Computed properties of HfSn3S8 (P3m1)

This crystal was derived from TiSn3S8 (P3m1; itself made from SnS2 by substitution) by replacing Ti by Hf.

How was it computed?
VASP relaxed the cell in r2SCAN+D3(BJ), with PBE PAW potentials (S, Sn_d, Hf_pv), a 500 eV cutoff, Gaussian smearing of 0.1 eV. That geometry also served for the hybrid HSE06+D3(BJ) (VASP).

Computing times, on virtual CPUs of a shared Intel Xeon server
Method | k-points | One run
r2SCAN+D3(BJ) (VASP) | 10×10×1 | not given
r2SCAN+D3(BJ) (GPAW) | 10×10×1 | 4.2 min on 8 CPUs
r2SCAN (GPAW) | 10×10×1 | 11 min on 2 CPUs
HSEsol (VASP) | 5×5×1 | not given
HSE06+D3(BJ) (VASP) | 10×10×1 | not given
One run is the wall time to compute the 12-atom cell from scratch, at fixed geometry with those k-points, plus any analysis of its bands, orbitals and charges, which differs between methods. HSE06+D3(BJ) (VASP) takes its exact exchange from every second k-point along each axis.

The formation energy's elemental references include the S8 molecule.

Where are the atoms?
The crystal is trigonal, P3m1 (No. 156), with a = 3.648 Å, c = 23.790 Å. Its sites are S 1c (2/3, 1/3, 0.3732), 1b (1/3, 2/3, 0.1243), 1a (0, 0, 0.0011), 1a (0, 0, 0.2538), 1c (2/3, 1/3, 0.8737), 1b (1/3, 2/3, 0.6232), 1a (0, 0, 0.5000), 1a (0, 0, 0.7506); Hf 1b (1/3, 2/3, 0.3135); Sn 1c (2/3, 1/3, 0.0628), 1b (1/3, 2/3, 0.8122), 1c (2/3, 1/3, 0.5616).

What is known of its stability?
At 0 K, the machine-learned potential PET-OMat-S+D3(BJ) finds no imaginary vibration in a supercell of 48 atoms.

What does the calculation predict?
Property | Method and value
Band gap (eV) | r2SCAN+D3(BJ) gives 1.50, HSE06+D3(BJ) gives 2.02
Formation energy (eV/atom) | r2SCAN+D3(BJ) gives −0.908
Volume per atom (Å³) | r2SCAN+D3(BJ) gives 22.85
Harmonic-mean electron mass (m_e) | r2SCAN+D3(BJ) gives 0.501

In r2SCAN+D3(BJ) the gap is indirect; the valence edge is mainly S p; the conduction edge is mainly Sn s and S p. LDA in the program GPAW disagrees on the band gap, giving 0.98 eV. LMBJ in the program VASP has no result, as it failed a test of convergence.